Crystal record: Zr3VSb2As2 (P-6m2)

This crystal was derived from Zr3TiSb2As2 (P3m1) by rearranging the Ti and Zr atoms into a pattern of space group P3m1, then replacing Ti by V.

VASP relaxed the cell in r2SCAN, with PBE PAW potentials (V_sv, As, Zr_sv, Sb), a 500 eV cutoff, Gaussian smearing of 0.1 eV. A copy was also relaxed with PBEsol (VASP).

Computing times, on virtual CPUs of a shared Intel Xeon server
Method | k-points | One run
r2SCAN (VASP) | 9×9×1 | not given
PBEsol (VASP) | 9×9×1 | not given
rMS-RPBEl (VASP) | 9×9×1 | not given
PBEsol+DMFT (w2dynamics) | 10×10×2 | 14 min on 8 CPUs
One run is the wall time to compute the 16-atom cell from scratch, at fixed geometry with those k-points, plus any analysis of its bands, orbitals and charges, which differs between methods. DMFT's k-points and times are for primitive cells, which can have fewer atoms, and one run covers its bands and all the iterations of its loop.

r2SCAN tends to overstate a metal's moments. Bulk Zr3VSb2As2 was computed with parallel spins. At its relaxed geometry under PBEsol, one antiparallel start ends within 15 meV per magnetic atom, so the true order is left open. That test may not hold for r2SCAN, which finds much larger moments.

Formation energy (eV/atom): r2SCAN gives −0.935, PBEsol gives −0.828
Spin moment per atom (μB): r2SCAN gives 0.23, PBEsol gives 0.11
Volume per atom (Å³): r2SCAN gives 21.48, PBEsol gives 20.53

It has no band gap in r2SCAN, and the states at the Fermi level are mainly V d and Zr d. The hybrid HSE06 in the program VASP has no result, as it failed a test of convergence. Dynamical mean-field theory (PBEsol+DMFT in w2dynamics; U = 4.9 eV and J = 0.64 eV on V d; a static U of 2 eV on As p and 2 eV on Sb p) describes the paramagnet at 600 K. Such results depend on U and J, and some true Mott insulators stay metals. The paramagnet is a bad metal, in which d electrons of V scatter too strongly to form quasiparticles, so it has no mass enhancement. It has unscreened d moments of up to 1.8 μB.

At 0 K, the machine-learned potential SevenNet-0 finds it unstable, with imaginary vibration in a supercell of 64 atoms (down to 62i cm⁻¹).

The crystal is hexagonal (P-6m2). Its primitive cell in POSCAR format:
Zr3VSb2As2
1.0
3.9304 0 0
-1.9652 3.4038 0
0 0 25.684
Zr As V Sb
6 4 2 4
Direct
0.3333 0.6667 0.3886
0.3333 0.6667 0.9089
0 0 0.5006
0 0 0.649
0.3333 0.6667 0.2407
0.3333 0.6667 0.761
0.6667 0.3333 0.1824
0.6667 0.3333 0.7051
0.6667 0.3333 0.4445
0.6667 0.3333 0.9672
0 0 0.0114
0 0 0.1382
0 0 0.3143
0 0 0.8353
0.3333 0.6667 0.0748
0.3333 0.6667 0.5748